Relaxed structures from a DFT study of As on Al's site in AlP (F-43m)

They can include metastable forms and reference structures, such as a clean host or a free molecule. Learned potentials proposed many of the starting structures, and made any amorphous part.

A periodic cell (63 Al, 1 As and 64 P atoms, charge +1, atomic moments summing to 0.5 μB), relaxed in r2SCAN:
128
Lattice="-10.9567 0 10.9567 0 10.9567 10.9567 -10.9567 10.9567 0" pbc="T T T"
Al -2.76 2.759 0.036
Al -5.476 5.474 0.007
Al -8.192 8.194 0.021
Al -5.487 2.746 2.747
Al -8.213 5.476 2.743
Al -2.745 5.487 2.745
Al -5.473 8.211 2.743
Al -2.774 0.027 2.774
Al -0.034 2.762 2.763
Al -10.935 8.194 2.765
Al -8.201 10.924 2.756
P -4.109 4.112 4.109
P -6.848 6.85 4.109
P -9.591 9.588 4.118
P -12.329 12.327 4.12
Al -5.478 0.004 5.479
Al -8.21 2.747 5.47
Al -2.747 2.747 5.486
Al -10.949 5.474 5.48
Al -5.479 5.479 5.478
Al -0.006 5.475 5.478
Al -13.696 8.215 5.486
Al -8.213 8.211 5.484
Al -2.743 8.211 5.472
Al -5.478 10.944 5.479
Al -10.959 10.957 5.494
Al -8.22 13.69 5.484
P -6.848 4.112 6.847
P -9.588 6.85 6.85
P -4.11 6.85 6.847
P -15.064 12.327 6.849
P -12.328 9.585 6.851
P -6.851 9.587 6.851
P -9.588 12.328 6.852
P -12.327 15.066 6.851
Al -8.182 0.027 8.182
Al -5.47 2.747 8.21
Al -10.92 2.759 8.197
Al -13.693 5.479 8.22
Al -8.211 5.487 8.212
Al -2.744 5.476 8.213
Al -16.428 8.215 8.217
Al -10.955 8.22 8.22
Al -5.485 8.211 8.213
Al -0.021 8.193 8.19
Al -2.755 10.92 8.202
Al -13.694 10.958 8.219
Al -8.221 10.955 8.222
Al -10.96 13.695 8.221
Al -5.482 13.69 8.221
Al -8.218 16.425 8.218
P -9.586 4.121 9.587
P -6.849 6.85 9.589
P -12.328 6.85 9.585
P -15.063 9.585 9.585
P -9.588 9.588 9.588
P -4.119 9.587 9.591
P -17.793 12.327 9.584
P -12.326 12.326 9.587
P -6.852 12.328 9.587
P -15.063 15.066 9.586
P -9.587 15.064 9.587
P -12.325 17.802 9.588
Al -8.194 2.762 10.923
Al -2.767 8.193 10.935
Al -10.956 5.495 10.957
Al -5.479 5.475 10.951
Al -13.693 8.22 10.958
Al -8.22 8.219 10.956
Al -16.419 10.957 10.954
Al -10.957 10.957 10.957
Al -5.494 10.957 10.959
Al -13.693 13.694 10.954
Al -8.221 13.694 10.959
Al -10.957 16.424 10.956
As -10.955 21.904 10.958
P -12.326 4.121 12.327
P -15.064 6.85 12.324
P -9.585 6.85 12.329
P -17.796 9.588 12.322
P -12.325 9.588 12.325
P -6.851 9.585 12.329
P -15.061 12.328 12.326
P -9.588 12.326 12.326
P -4.121 12.326 12.329
P -17.805 15.062 12.331
P -12.326 15.064 12.326
P -6.851 15.066 12.327
P -15.069 17.799 12.333
P -9.589 17.802 12.324
P -20.517 12.368 12.352
P -12.389 20.504 12.385
Al -8.219 5.48 13.695
Al -10.958 8.219 13.693
Al -5.485 8.215 13.697
Al -13.692 10.955 13.692
Al -8.219 10.958 13.694
Al -16.429 13.69 13.694
Al -10.954 13.694 13.692
Al -13.695 16.425 13.696
P -12.325 6.85 15.064
P -15.062 9.587 15.062
P -9.585 9.585 15.063
P -17.807 12.326 15.063
P -12.326 12.328 15.061
P -6.849 12.326 15.064
P -20.539 15.062 15.066
P -15.065 15.061 15.067
P -9.587 15.066 15.062
P -17.804 17.799 15.066
P -12.332 17.8 15.069
P -15.072 20.535 15.073
Al -8.217 8.216 16.429
Al -10.954 10.957 16.419
Al -13.693 13.69 16.431
Al -16.434 16.429 16.436
P -12.323 9.587 17.794
P -15.061 12.325 17.809
P -9.584 12.327 17.792
P -17.803 15.061 17.805
P -12.329 15.06 17.807
P -20.538 17.799 17.801
P -15.065 17.799 17.805
P -17.798 20.535 17.798
P -12.349 12.36 20.522
P -15.063 15.06 20.541
P -17.801 17.799 20.538
P -20.485 20.505 20.481

A periodic cell (AlP), relaxed in HSE06:
{"group": "Imm2", "cell": {"a": 3.874, "b": 3.874, "c": 5.478}, "sites": [["Al", "2a", 0, 0, 0.0002], ["P", "2b", 0, 0.5, 0.2497]]}

A periodic cell (26 Al, 1 As and 27 P atoms, charge +2), relaxed in HSE06:
54
Lattice="-8.2175 0 8.2175 0 8.2175 8.2175 -8.2175 8.2175 0" pbc="T T T"
Al -2.77 2.769 0.049
Al -5.458 5.455 0.06
Al -5.47 2.732 2.746
Al -2.743 5.461 2.745
Al -2.757 0.05 2.761
Al -0.049 2.766 2.769
Al -8.155 5.455 2.76
Al -5.448 8.155 2.771
P -4.107 4.101 4.11
P -6.844 6.847 4.128
P -9.579 9.584 4.123
Al -8.167 2.769 5.447
Al -2.771 8.158 5.446
Al -5.458 0.049 5.459
Al -2.743 2.733 5.476
Al -10.952 5.496 5.484
Al -5.47 5.461 5.476
Al -0.058 5.455 5.459
Al -8.213 8.214 5.497
Al -5.492 10.955 5.49
P -4.122 6.849 6.847
P -9.586 6.851 6.849
P -6.847 9.589 6.848
P -9.585 12.308 6.849
P -6.853 4.12 6.853
P -12.315 9.583 6.856
As -8.219 0.019 8.216
Al -5.449 2.766 8.17
Al -8.217 5.494 8.218
Al -2.757 5.455 8.161
Al -10.94 8.214 8.221
Al -5.493 8.215 8.216
Al -8.216 10.938 8.219
P -9.582 4.12 9.582
P -12.31 6.848 9.59
P -6.849 6.852 9.585
P -15.062 9.582 9.592
P -9.588 9.589 9.588
P -4.119 9.583 9.58
P -12.321 12.34 9.597
P -6.846 12.307 9.589
P -9.567 15.079 9.572
Al -8.219 8.215 10.94
Al -10.945 10.955 10.943
Al -5.484 5.494 10.951
P -9.589 6.849 12.31
P -12.328 9.611 12.324
P -6.854 9.584 12.314
P -15.056 12.34 12.332
P -9.598 12.341 12.319
P -12.327 15.069 12.326
P -9.592 9.588 15.059
P -12.334 12.341 15.054
P -15.082 15.079 15.084

A periodic cell (26 Al, 1 As and 27 P atoms, charge +1, net moment 1 μB), relaxed in HSE06:
54
Lattice="-8.2175 0 8.2175 0 8.2175 8.2175 -8.2175 8.2175 0" pbc="T T T"
Al -2.749 2.749 0.041
Al -5.455 5.462 0.011
Al -5.482 2.753 2.735
Al -2.746 5.48 2.744
Al -2.774 0.028 2.773
Al -0.038 2.754 2.754
Al -8.205 5.462 2.762
Al -5.464 8.183 2.753
P -4.108 4.112 4.109
P -6.855 6.852 4.113
P -9.592 9.592 4.119
Al -5.445 0.028 5.445
Al -8.175 2.749 5.469
Al -2.735 2.751 5.482
Al -10.952 5.481 5.482
Al -5.473 5.48 5.472
Al -0.013 5.461 5.454
Al -8.22 8.22 5.487
Al -2.75 8.177 5.468
Al -5.483 10.951 5.484
P -6.845 4.126 6.847
P -9.588 6.851 6.847
P -12.316 9.593 6.844
P -6.85 9.591 6.85
P -4.116 6.85 6.854
P -9.582 12.341 6.854
Al -5.464 2.754 8.18
Al -8.217 5.489 8.218
Al -2.764 5.461 8.206
Al -10.948 8.22 8.214
Al -5.487 8.22 8.221
Al -8.218 10.956 8.217
As -8.209 16.41 8.226
P -9.589 4.126 9.589
P -12.322 6.852 9.58
P -6.847 6.85 9.588
P -15.055 9.618 9.597
P -9.585 9.591 9.585
P -4.12 9.592 9.592
P -12.335 12.319 9.594
P -6.853 12.341 9.581
P -9.658 15.048 9.65
Al -8.214 8.22 10.948
Al -5.482 5.481 10.954
Al -10.951 10.951 10.952
P -9.581 6.851 12.319
P -12.323 9.591 12.329
P -6.843 9.592 12.314
P -15.058 12.319 12.318
P -9.591 12.316 12.338
P -12.326 15.056 12.327
P -15.002 15.048 14.995
P -9.586 9.6 15.067
P -12.315 12.316 15.061

A periodic cell (26 Al, 1 As and 27 P atoms), relaxed in HSE06:
54
Lattice="-8.2175 0 8.2175 0 8.2175 8.2175 -8.2175 8.2175 0" pbc="T T T"
Al -2.712 2.726 0.044
Al -5.491 2.792 2.728
Al -0.017 2.753 2.747
Al -5.472 8.212 2.745
Al -2.795 0.033 2.8
Al -8.249 5.481 2.773
P -4.106 4.14 4.111
P -6.861 6.866 4.111
P -9.598 9.616 4.125
Al -5.417 0.034 5.425
Al -8.173 2.727 5.506
Al -2.722 2.787 5.494
Al -10.946 5.468 5.488
Al -5.477 5.503 5.478
Al -8.224 8.239 5.485
Al -2.713 8.191 5.505
Al -5.463 10.948 5.489
P -9.586 6.859 6.848
P -12.307 9.618 6.838
P -6.839 4.138 6.854
P -4.112 6.858 6.868
P -6.851 9.604 6.859
P -9.573 12.387 6.862
Al -5.468 2.754 8.199
Al -13.659 5.48 8.186
Al -8.211 5.5 8.223
Al -10.948 8.238 8.211
Al -5.479 8.235 8.232
Al -8.216 10.987 8.22
Al -10.987 13.694 8.253
As -8.172 16.329 8.263
P -9.58 4.137 9.596
P -12.322 6.866 9.575
P -6.837 6.857 9.598
P -9.576 9.604 9.585
P -4.125 9.614 9.608
P -15.043 9.655 9.605
P -12.334 12.303 9.605
P -6.859 12.39 9.575
P -9.747 15.033 9.733
Al -10.955 5.503 10.959
Al -8.203 8.235 10.956
Al -10.947 10.949 10.972
Al -13.69 13.691 10.964
P -9.566 6.859 12.325
P -12.305 9.57 12.348
P -6.828 9.613 12.312
P -15.049 12.303 12.32
P -12.319 15.044 12.335
P -9.573 12.293 12.365
Al -16.399 13.695 13.668
P -14.916 15.034 14.91
P -9.549 9.584 15.106
P -12.287 12.293 15.078

A periodic cell (26 Al, 1 As and 27 P atoms, charge -1, net moment 1 μB), relaxed in HSE06:
54
Lattice="-8.2175 0 8.2175 0 8.2175 8.2175 -8.2175 8.2175 0" pbc="T T T"
As -7.874 7.807 0.336
Al -5.507 2.795 2.712
Al -8.256 5.506 2.752
P -4.12 4.154 4.096
P -6.87 6.886 4.108
P -9.612 9.625 4.104
Al -5.447 0.05 5.399
Al -2.736 2.795 5.479
Al -5.492 5.518 5.475
Al -8.237 8.251 5.477
P -6.86 4.135 6.829
P -9.599 6.863 6.836
P -4.11 6.884 6.842
P -12.326 9.627 6.823
P -6.853 9.618 6.844
P -9.587 12.398 6.849
Al -5.489 2.769 8.195
Al -13.68 5.502 8.182
Al -8.224 5.492 8.212
Al -2.786 5.5 8.243
Al -5.478 8.245 8.22
Al -10.956 8.252 8.199
Al -8.226 10.994 8.208
P -9.605 4.133 9.575
P -12.324 6.883 9.565
P -6.854 6.87 9.581
P -9.59 9.619 9.583
P -4.126 9.647 9.574
P -15.008 9.686 9.639
P -12.343 12.316 9.589
P -6.873 12.393 9.563
P -9.785 15.014 9.752
Al -8.238 2.766 10.943
Al -10.957 5.518 10.944
Al -5.487 5.482 10.95
Al -13.691 8.236 10.959
Al -8.215 8.244 10.958
Al -2.82 8.264 10.986
Al -10.96 10.969 10.981
P -9.593 6.885 12.329
P -6.863 9.648 12.311
P -15.065 12.314 12.313
P -12.337 15.061 12.318
P -12.302 9.571 12.35
P -9.566 12.309 12.354
Al -8.192 5.501 13.653
Al -13.67 10.968 13.693
Al -10.963 13.681 13.687
Al -10.886 8.276 13.769
Al -8.261 10.916 13.762
P -14.895 15.015 14.871
P -12.296 12.311 15.085
P -9.469 9.511 15.189
Al -10.895 10.915 16.392

A periodic cell (26 Al, 1 As and 27 P atoms, charge -2), relaxed in HSE06:
54
Lattice="-8.2175 0 8.2175 0 8.2175 8.2175 -8.2175 8.2175 0" pbc="T T T"
Al -2.684 2.717 0.037
Al -5.488 2.802 2.731
Al -8.257 5.502 2.783
Al -10.986 8.271 2.827
P -4.097 4.145 4.12
P -6.842 6.886 4.092
P -9.561 9.648 4.118
Al -8.179 2.714 5.537
Al -10.935 5.467 5.499
Al -5.493 5.51 5.484
Al -8.216 8.241 5.474
Al -2.71 8.201 5.509
Al -13.607 8.269 5.452
Al -10.925 10.988 5.507
P -6.818 4.121 6.867
P -9.569 6.865 6.864
P -4.13 6.863 6.861
P -12.312 9.648 6.871
P -6.84 9.61 6.861
P -9.572 12.367 6.863
As -0.431 7.584 7.799
Al -13.65 5.504 8.176
Al -8.201 5.476 8.233
Al -2.724 5.527 8.227
Al -10.958 8.241 8.218
Al -5.474 8.23 8.236
Al -8.217 10.986 8.221
Al -13.746 10.924 8.32
P -15.171 9.541 9.473
P -9.567 4.12 9.617
P -12.339 6.886 9.593
P -6.826 6.85 9.61
P -9.575 9.609 9.598
P -4.117 9.619 9.617
P -12.324 12.323 9.574
P -6.859 12.404 9.573
P -9.814 14.991 9.811
Al -10.949 5.51 10.945
Al -13.767 8.323 10.882
Al -16.329 10.923 10.901
Al -8.198 8.231 10.963
Al -10.973 10.966 10.976
Al -13.667 13.671 10.986
P -9.574 6.865 12.307
P -12.323 9.559 12.331
P -6.816 9.618 12.321
P -15.078 12.322 12.33
P -9.56 12.287 12.375
P -12.297 15.062 12.355
Al -8.206 5.528 13.713
Al -13.677 10.965 13.68
P -14.843 14.994 14.845
P -9.597 9.591 15.059
P -12.278 12.289 15.091

A periodic cell (AlP), relaxed in DD-RSH-CAM:
{"group": "Imm2", "cell": {"a": 3.874, "b": 3.874, "c": 5.478}, "sites": [["Al", "2a", 0, 0, 0.0002], ["P", "2b", 0, 0.5, 0.2497]]}

A periodic cell (26 Al, 1 As and 27 P atoms, charge +2), relaxed in DD-RSH-CAM:
54
Lattice="-8.2175 0 8.2175 0 8.2175 8.2175 -8.2175 8.2175 0" pbc="T T T"
Al -2.769 2.768 0.049
Al -5.458 5.456 0.061
Al -5.47 2.732 2.746
Al -2.743 5.461 2.745
Al -2.757 0.05 2.76
Al -0.049 2.765 2.769
Al -8.155 5.455 2.76
Al -5.448 8.155 2.77
P -4.107 4.101 4.111
P -6.843 6.847 4.128
P -9.579 9.584 4.123
Al -8.167 2.768 5.447
Al -2.77 8.158 5.447
Al -5.458 0.05 5.459
Al -2.743 2.732 5.476
Al -10.952 5.496 5.484
Al -5.47 5.461 5.476
Al -0.058 5.456 5.459
Al -8.213 8.214 5.496
Al -5.492 10.955 5.49
P -4.122 6.85 6.847
P -9.586 6.851 6.849
P -6.847 9.589 6.848
P -9.585 12.308 6.849
P -6.853 4.12 6.853
P -12.314 9.583 6.857
As -8.219 0.018 8.216
Al -5.449 2.765 8.17
Al -8.217 5.494 8.218
Al -2.757 5.455 8.161
Al -10.94 8.213 8.221
Al -5.493 8.215 8.216
Al -8.216 10.938 8.219
P -9.582 4.12 9.582
P -12.31 6.848 9.591
P -6.849 6.852 9.585
P -15.063 9.582 9.59
P -9.588 9.589 9.588
P -4.119 9.583 9.58
P -12.321 12.34 9.597
P -6.846 12.307 9.589
P -9.567 15.08 9.572
Al -8.219 8.215 10.94
Al -10.945 10.955 10.943
Al -5.484 5.494 10.952
P -9.589 6.849 12.31
P -12.328 9.611 12.324
P -6.854 9.584 12.314
P -15.056 12.34 12.332
P -9.598 12.342 12.318
P -12.327 15.069 12.326
P -9.591 9.587 15.06
P -12.334 12.341 15.054
P -15.082 15.079 15.084

A periodic cell (26 Al, 1 As and 27 P atoms), relaxed in DD-RSH-CAM:
54
Lattice="-8.2175 0 8.2175 0 8.2175 8.2175 -8.2175 8.2175 0" pbc="T T T"
Al -2.712 2.726 0.044
Al -5.491 2.792 2.728
Al -0.017 2.753 2.747
Al -5.472 8.212 2.745
Al -2.795 0.033 2.8
Al -8.249 5.481 2.773
P -4.106 4.14 4.111
P -6.861 6.866 4.111
P -9.598 9.616 4.125
Al -5.417 0.034 5.425
Al -8.173 2.727 5.506
Al -2.722 2.787 5.494
Al -10.946 5.468 5.488
Al -5.477 5.503 5.478
Al -8.224 8.239 5.485
Al -2.713 8.191 5.505
Al -5.463 10.948 5.489
P -9.586 6.859 6.848
P -12.307 9.618 6.838
P -6.839 4.138 6.854
P -4.112 6.858 6.868
P -6.851 9.604 6.859
P -9.573 12.387 6.862
Al -5.468 2.754 8.199
Al -13.659 5.48 8.186
Al -8.211 5.5 8.223
Al -10.948 8.238 8.211
Al -5.479 8.235 8.232
Al -8.216 10.987 8.22
Al -10.987 13.694 8.253
As -8.172 16.329 8.263
P -9.58 4.137 9.596
P -12.322 6.866 9.575
P -6.837 6.857 9.598
P -9.576 9.604 9.585
P -4.125 9.614 9.608
P -15.043 9.655 9.605
P -12.334 12.303 9.605
P -6.859 12.39 9.575
P -9.747 15.033 9.733
Al -10.955 5.503 10.959
Al -8.203 8.235 10.956
Al -10.947 10.949 10.972
Al -13.69 13.691 10.964
P -9.566 6.859 12.325
P -12.305 9.57 12.348
P -6.828 9.613 12.312
P -15.049 12.303 12.32
P -12.319 15.044 12.335
P -9.573 12.293 12.365
Al -16.399 13.695 13.668
P -14.916 15.034 14.91
P -9.549 9.584 15.106
P -12.287 12.293 15.078

A periodic cell (26 Al, 1 As and 27 P atoms, charge -1, net moment 1 μB), relaxed in DD-RSH-CAM:
54
Lattice="-8.2175 0 8.2175 0 8.2175 8.2175 -8.2175 8.2175 0" pbc="T T T"
As -7.873 7.804 0.337
Al -5.507 2.794 2.712
Al -8.255 5.506 2.752
P -4.121 4.154 4.096
P -6.871 6.886 4.108
P -9.612 9.625 4.104
Al -5.447 0.051 5.398
Al -2.736 2.795 5.479
Al -5.492 5.518 5.475
Al -8.237 8.251 5.477
P -6.86 4.135 6.829
P -9.6 6.863 6.836
P -4.11 6.885 6.842
P -12.327 9.627 6.823
P -6.853 9.619 6.843
P -9.586 12.399 6.85
Al -5.49 2.769 8.194
Al -13.68 5.503 8.182
Al -8.224 5.492 8.212
Al -2.786 5.5 8.243
Al -5.478 8.245 8.22
Al -10.955 8.252 8.199
Al -8.226 10.993 8.208
P -9.606 4.133 9.574
P -12.324 6.884 9.565
P -6.854 6.87 9.581
P -9.59 9.62 9.584
P -4.126 9.648 9.573
P -15.01 9.684 9.636
P -12.343 12.316 9.588
P -6.874 12.394 9.562
P -9.784 15.018 9.75
Al -8.238 2.766 10.942
Al -10.957 5.517 10.944
Al -5.487 5.481 10.95
Al -13.692 8.235 10.958
Al -8.215 8.244 10.958
Al -2.821 8.264 10.986
Al -10.96 10.969 10.982
P -9.593 6.886 12.329
P -12.302 9.57 12.35
P -6.864 9.648 12.312
P -15.065 12.314 12.313
P -12.337 15.061 12.318
P -9.565 12.31 12.353
Al -8.192 5.501 13.653
Al -13.67 10.968 13.693
Al -10.964 13.681 13.686
Al -10.886 8.276 13.77
Al -8.262 10.915 13.763
P -14.896 15.018 14.873
P -12.297 12.311 15.085
P -9.464 9.507 15.194
Al -10.894 10.915 16.392

A periodic cell (26 Al, 1 As and 27 P atoms, charge -2), relaxed in DD-RSH-CAM:
54
Lattice="-8.2175 0 8.2175 0 8.2175 8.2175 -8.2175 8.2175 0" pbc="T T T"
Al -2.683 2.716 0.038
Al -5.488 2.802 2.731
Al -8.258 5.502 2.783
Al -10.987 8.272 2.829
P -4.097 4.145 4.12
P -6.843 6.886 4.091
P -9.561 9.649 4.118
Al -8.178 2.713 5.538
Al -10.934 5.467 5.499
Al -5.493 5.51 5.484
Al -8.216 8.241 5.474
Al -2.711 8.2 5.508
Al -13.606 8.27 5.451
Al -10.924 10.988 5.508
P -6.818 4.121 6.867
P -9.569 6.865 6.864
P -4.13 6.863 6.861
P -12.312 9.649 6.871
P -6.84 9.61 6.861
P -9.571 12.37 6.864
As -0.425 7.586 7.804
Al -13.65 5.505 8.176
Al -8.201 5.476 8.233
Al -2.726 5.526 8.228
Al -10.958 8.241 8.218
Al -5.474 8.23 8.236
Al -8.217 10.986 8.22
Al -13.747 10.924 8.32
P -15.176 9.536 9.467
P -9.567 4.12 9.617
P -12.339 6.886 9.593
P -6.826 6.85 9.61
P -9.575 9.609 9.597
P -4.117 9.619 9.617
P -12.324 12.322 9.574
P -6.859 12.406 9.573
P -9.815 14.994 9.81
Al -10.949 5.51 10.945
Al -13.769 8.322 10.881
Al -16.329 10.922 10.9
Al -8.198 8.231 10.963
Al -10.972 10.966 10.976
Al -13.667 13.671 10.986
P -9.573 6.865 12.307
P -12.323 9.558 12.331
P -6.816 9.618 12.32
P -15.078 12.321 12.33
P -9.559 12.286 12.376
P -12.297 15.062 12.356
Al -8.206 5.528 13.712
Al -13.677 10.965 13.681
P -14.845 14.998 14.844
P -9.595 9.588 15.062
P -12.277 12.288 15.091

A periodic cell (26 Al, 1 As and 27 P atoms, charge +1, net moment 1 μB), relaxed in DD-RSH-CAM:
54
Lattice="-8.2175 0 8.2175 0 8.2175 8.2175 -8.2175 8.2175 0" pbc="T T T"
Al -2.75 2.745 0.04
Al -5.454 5.462 0.014
Al -5.482 2.756 2.736
Al -2.74 5.473 2.737
Al -2.776 0.026 2.773
Al -0.036 2.751 2.754
Al -8.2 5.462 2.762
Al -5.464 8.18 2.752
P -4.109 4.12 4.107
P -6.851 6.852 4.116
P -9.593 9.593 4.12
Al -5.442 0.024 5.44
Al -8.177 2.746 5.465
Al -2.738 2.754 5.48
Al -10.95 5.473 5.485
Al -5.479 5.472 5.476
Al -0.017 5.462 5.452
Al -8.219 8.22 5.485
Al -2.747 8.173 5.47
Al -5.48 10.943 5.482
P -4.12 6.85 6.849
P -9.589 6.853 6.845
P -12.316 9.592 6.842
P -6.85 9.59 6.848
P -6.852 4.118 6.852
P -9.581 12.337 6.853
Al -5.461 2.753 8.182
Al -8.217 5.491 8.217
Al -2.765 5.462 8.199
Al -10.949 8.22 8.215
Al -5.487 8.219 8.217
Al -8.218 10.95 8.216
As -8.209 16.412 8.226
P -9.582 4.119 9.582
P -12.319 6.852 9.582
P -6.846 6.853 9.587
P -15.059 9.612 9.59
P -9.586 9.59 9.584
P -4.124 9.593 9.591
P -12.326 12.318 9.595
P -6.856 12.338 9.576
P -9.66 15.046 9.651
Al -8.216 8.219 10.947
Al -5.485 5.474 10.951
Al -10.952 10.942 10.954
P -9.585 6.85 12.315
P -12.322 9.584 12.33
P -6.843 9.591 12.311
P -15.059 12.316 12.325
P -9.592 12.315 12.33
P -12.324 15.044 12.324
P -14.999 15.047 14.992
P -9.579 9.593 15.073
P -12.321 12.313 15.061
